Relaxed structures: Hf2NiCu3Ga2

Films of Hf2NiCu3Ga2 with (11-20) faces were cut to different thicknesses. Each has the bulk's composition, and bare surfaces. The in-plane lattice was held at the bulk's, and all atoms relaxed.

Hf2NiCu3Ga2 (P3m1), relaxed in r2SCAN+rVV10:
{"group": "P3m1", "cell": {"a": 4.118, "c": 7.904}, "sites": [["Cu", "1a", 0, 0, 0.656], ["Cu", "1b", "1/3", "2/3", 0.1597], ["Cu", "1b", "1/3", "2/3", 0.8388], ["Ga", "1c", "2/3", "1/3", 0.2581], ["Ga", "1c", "2/3", "1/3", 0.7547], ["Hf", "1a", 0, 0, 0.999], ["Hf", "1b", "1/3", "2/3", 0.4933], ["Ni", "1a", 0, 0, 0.3295]]}

The (11-20) surface of Hf2NiCu3Ga2 (P3m1), 4.1 Å film, relaxed in r2SCAN:
16
Lattice="7.9355 0 0 0 7.1556 0 0 0 15.0593" pbc="T T F"
Cu 1.297 1.323 6.202
Cu 6.638 1.29 6.201
Cu 2.689 3.48 6.223
Ni 5.326 3.462 6.469
Ga 5.965 5.92 6.487
Ga 1.968 5.967 6.521
Hf 3.982 1.11 6.922
Hf 7.932 3.686 6.945
Hf 7.932 0.108 8.114
Hf 3.982 4.688 8.138
Ga 1.968 2.389 8.538
Ga 5.965 2.342 8.572
Ni 5.326 7.04 8.59
Cu 2.689 7.058 8.836
Cu 1.297 4.901 8.857
Cu 6.638 4.868 8.858

The (11-20) surface of Hf2NiCu3Ga2 (P3m1), 4.1 Å film, relaxed in PBEsol:
16
Lattice="7.8799 0 0 0 7.133 0 0 0 15.0593" pbc="T T F"
Cu 1.287 1.319 6.217
Cu 6.592 1.289 6.212
Cu 2.673 3.467 6.232
Ni 5.288 3.451 6.466
Ga 1.957 5.949 6.522
Ga 5.919 5.904 6.481
Hf 3.956 1.113 6.915
Hf 7.874 3.664 6.938
Hf 7.874 0.097 8.121
Hf 3.956 4.679 8.144
Ga 1.957 2.382 8.538
Ga 5.919 2.337 8.578
Ni 5.288 7.017 8.594
Cu 1.287 4.886 8.842
Cu 6.592 4.855 8.848
Cu 2.673 7.033 8.827

The (11-20) surface of Hf2NiCu3Ga2 (P3m1), 6.2 Å film, relaxed in r2SCAN:
24
Lattice="7.9355 0 0 0 7.1556 0 0 0 17.1185" pbc="T T F"
Ga 2.238 5.997 6.285
Ga 5.518 5.971 6.347
Cu 6.669 1.102 6.369
Cu 1.33 1.162 6.356
Cu 2.66 3.6 6.386
Ni 5.325 3.601 6.597
Hf 4.015 1.264 6.709
Hf 0.007 3.432 6.85
Hf 0.029 0.245 8.559
Ga 5.956 2.331 8.559
Ga 2.075 2.361 8.559
Hf 4.018 4.58 8.559
Cu 1.31 4.974 8.559
Cu 6.667 4.995 8.559
Cu 2.71 7.036 8.559
Ni 5.298 7.09 8.559
Hf 0.007 3.432 10.269
Hf 4.015 1.264 10.41
Ni 5.325 3.601 10.522
Cu 6.669 1.102 10.749
Cu 2.66 3.6 10.732
Cu 1.33 1.162 10.763
Ga 2.238 5.997 10.834
Ga 5.518 5.971 10.772

The (11-20) surface of Hf2NiCu3Ga2 (P3m1), 6.2 Å film, relaxed in PBEsol:
24
Lattice="7.8799 0 0 0 7.133 0 0 0 17.1185" pbc="T T F"
Ga 2.178 5.976 6.302
Cu 6.629 1.115 6.38
Cu 1.317 1.173 6.373
Cu 2.658 3.578 6.397
Ga 5.529 5.946 6.356
Ni 5.283 3.573 6.605
Hf 3.988 1.246 6.709
Hf 0.006 3.45 6.826
Hf 0.025 0.219 8.559
Ga 5.923 2.322 8.559
Ga 2.045 2.359 8.559
Hf 3.982 4.585 8.559
Cu 1.296 4.948 8.559
Cu 6.615 4.967 8.559
Cu 2.688 7.02 8.559
Ni 5.252 7.065 8.559
Hf 0.006 3.45 10.292
Hf 3.988 1.246 10.41
Ni 5.283 3.573 10.514
Cu 6.629 1.115 10.738
Cu 1.317 1.173 10.745
Cu 2.658 3.578 10.722
Ga 5.529 5.946 10.763
Ga 2.178 5.976 10.816

The (11-20) surface of Hf2NiCu3Ga2 (P3m1), 8.2 Å film, relaxed in r2SCAN:
32
Lattice="7.9355 0 0 0 7.1556 0 0 0 19.1778" pbc="T T F"
Cu 1.309 1.246 6.415
Cu 6.685 1.216 6.429
Ga 5.902 5.915 6.435
Ga 1.866 5.959 6.385
Cu 2.698 3.587 6.466
Hf 7.934 3.625 6.532
Ni 5.337 3.557 6.641
Hf 4.032 1.261 6.684
Hf 0.011 0.011 8.472
Ga 1.947 2.385 8.535
Cu 2.693 7.103 8.532
Ni 5.308 7.12 8.535
Ga 5.955 2.37 8.575
Hf 4.016 4.725 8.596
Cu 1.277 4.774 8.578
Cu 6.688 4.775 8.597
Hf 4.016 1.147 10.582
Cu 1.277 1.196 10.6
Cu 6.688 1.197 10.581
Cu 2.693 3.525 10.646
Ni 5.308 3.542 10.643
Ga 5.955 5.948 10.603
Ga 1.947 5.963 10.643
Hf 0.011 3.589 10.706
Hf 4.032 4.839 12.493
Ni 5.337 7.135 12.537
Hf 7.934 0.047 12.646
Cu 2.698 0.009 12.712
Ga 5.902 2.337 12.743
Cu 6.685 4.794 12.749
Ga 1.866 2.381 12.792
Cu 1.309 4.823 12.763

The (11-20) surface of Hf2NiCu3Ga2 (P3m1), 8.2 Å film, relaxed in PBEsol:
32
Lattice="7.8799 0 0 0 7.133 0 0 0 19.1778" pbc="T T F"
Cu 1.298 1.244 6.421
Cu 6.638 1.214 6.434
Ga 1.884 5.944 6.392
Ga 5.84 5.906 6.437
Cu 2.683 3.571 6.47
Hf 7.877 3.613 6.549
Ni 5.293 3.544 6.639
Hf 3.999 1.244 6.694
Hf 0.008 0.017 8.472
Ga 1.937 2.376 8.537
Cu 2.675 7.079 8.549
Ni 5.265 7.096 8.547
Ga 5.92 2.359 8.575
Hf 3.987 4.706 8.588
Cu 1.267 4.764 8.577
Cu 6.643 4.765 8.591
Hf 3.987 1.14 10.59
Cu 1.267 1.198 10.601
Cu 6.643 1.198 10.586
Cu 2.675 3.513 10.629
Ni 5.265 3.529 10.631
Ga 1.937 5.942 10.641
Ga 5.92 5.926 10.602
Hf 0.008 3.584 10.706
Hf 3.999 4.811 12.484
Ni 5.293 7.11 12.538
Hf 7.877 0.046 12.628
Cu 2.683 0.004 12.708
Ga 5.84 2.339 12.741
Cu 6.638 4.78 12.744
Ga 1.884 2.378 12.786
Cu 1.298 4.811 12.757

The (11-20) surface of Hf2NiCu3Ga2 (P3m1), 10.3 Å film, relaxed in r2SCAN:
40
Lattice="7.9355 0 0 0 7.1556 0 0 0 21.2371" pbc="T T F"
Cu 1.306 1.245 6.403
Cu 6.671 1.222 6.43
Ga 5.835 5.93 6.415
Ga 2 5.99 6.38
Cu 2.698 3.568 6.457
Hf 7.927 3.617 6.535
Ni 5.328 3.549 6.613
Hf 4.021 1.217 6.656
Hf 7.934 0.032 8.461
Ga 1.945 2.381 8.549
Hf 4.025 4.728 8.543
Cu 1.284 4.797 8.531
Ga 5.933 2.368 8.578
Cu 6.677 4.797 8.564
Cu 2.704 7.121 8.579
Ni 5.31 7.13 8.553
Cu 1.264 1.159 10.619
Hf 4.014 1.185 10.619
Cu 6.685 1.15 10.619
Hf 0.021 3.557 10.619
Cu 2.732 3.578 10.619
Ni 5.326 3.581 10.619
Ga 1.921 5.948 10.619
Ga 5.89 5.958 10.619
Ga 1.945 2.381 12.688
Ga 5.933 2.368 12.659
Hf 4.025 4.728 12.694
Cu 1.284 4.797 12.706
Cu 6.677 4.797 12.673
Cu 2.704 7.121 12.658
Ni 5.31 7.13 12.685
Hf 7.934 0.032 12.776
Hf 4.021 1.217 14.581
Ni 5.328 3.549 14.624
Hf 7.927 3.617 14.702
Cu 1.306 1.245 14.834
Cu 6.671 1.222 14.807
Cu 2.698 3.568 14.78
Ga 5.835 5.93 14.822
Ga 2 5.99 14.857

The (11-20) surface of Hf2NiCu3Ga2 (P3m1), 10.3 Å film, relaxed in PBEsol:
40
Lattice="7.8799 0 0 0 7.133 0 0 0 21.2371" pbc="T T F"
Cu 1.293 1.249 6.412
Cu 6.626 1.222 6.437
Ga 5.787 5.917 6.424
Ga 1.998 5.976 6.391
Cu 2.683 3.557 6.468
Hf 7.869 3.612 6.548
Ni 5.284 3.536 6.62
Hf 3.989 1.211 6.67
Hf 7.877 0.031 8.462
Cu 1.274 4.782 8.536
Ga 1.934 2.372 8.555
Ga 5.9 2.358 8.585
Hf 3.994 4.71 8.551
Cu 6.631 4.781 8.569
Cu 2.686 7.096 8.588
Ni 5.267 7.106 8.559
Cu 6.646 1.143 10.619
Cu 1.257 1.153 10.619
Hf 3.988 1.18 10.619
Hf 0.019 3.545 10.619
Cu 2.713 3.562 10.619
Ni 5.282 3.565 10.619
Ga 1.91 5.925 10.619
Ga 5.852 5.937 10.619
Cu 2.686 7.096 12.649
Ga 1.934 2.372 12.682
Ga 5.9 2.358 12.652
Hf 3.994 4.71 12.686
Cu 1.274 4.782 12.701
Cu 6.631 4.781 12.668
Ni 5.267 7.106 12.679
Hf 7.877 0.031 12.775
Hf 3.989 1.211 14.567
Ni 5.284 3.536 14.617
Hf 7.869 3.612 14.689
Cu 1.293 1.249 14.825
Cu 6.626 1.222 14.8
Cu 2.683 3.557 14.77
Ga 5.787 5.917 14.813
Ga 1.998 5.976 14.846

The (11-20) surface of Hf2NiCu3Ga2 (P3m1), 10.3 Å film, relaxed in r2SCAN+rVV10:
40
Lattice="7.902 0 0 0 7.1327 0 0 0 21.2371" pbc="T T F"
Cu 1.299 1.24 6.416
Cu 6.644 1.216 6.444
Ga 5.809 5.912 6.424
Ga 1.996 5.972 6.391
Cu 2.688 3.557 6.47
Hf 7.892 3.608 6.539
Ni 5.301 3.538 6.621
Hf 4.003 1.21 6.658
Hf 7.901 0.03 8.473
Cu 1.279 4.78 8.536
Ga 1.937 2.374 8.553
Ga 5.909 2.361 8.582
Hf 4.006 4.714 8.554
Cu 6.648 4.781 8.568
Cu 2.693 7.1 8.585
Ni 5.287 7.107 8.559
Cu 1.261 1.158 10.619
Hf 3.997 1.178 10.619
Cu 6.657 1.15 10.619
Hf 0.02 3.549 10.619
Cu 2.719 3.563 10.619
Ni 5.302 3.567 10.619
Ga 1.916 5.928 10.619
Ga 5.871 5.94 10.619
Ga 1.937 2.374 12.684
Ga 5.909 2.361 12.655
Hf 4.006 4.714 12.683
Cu 1.279 4.78 12.701
Cu 6.648 4.781 12.669
Cu 2.693 7.1 12.652
Ni 5.287 7.107 12.678
Hf 7.901 0.03 12.764
Hf 4.003 1.21 14.579
Ni 5.301 3.538 14.616
Hf 7.892 3.608 14.698
Cu 1.299 1.24 14.821
Cu 6.644 1.216 14.794
Cu 2.688 3.557 14.767
Ga 5.809 5.912 14.813
Ga 1.996 5.972 14.846
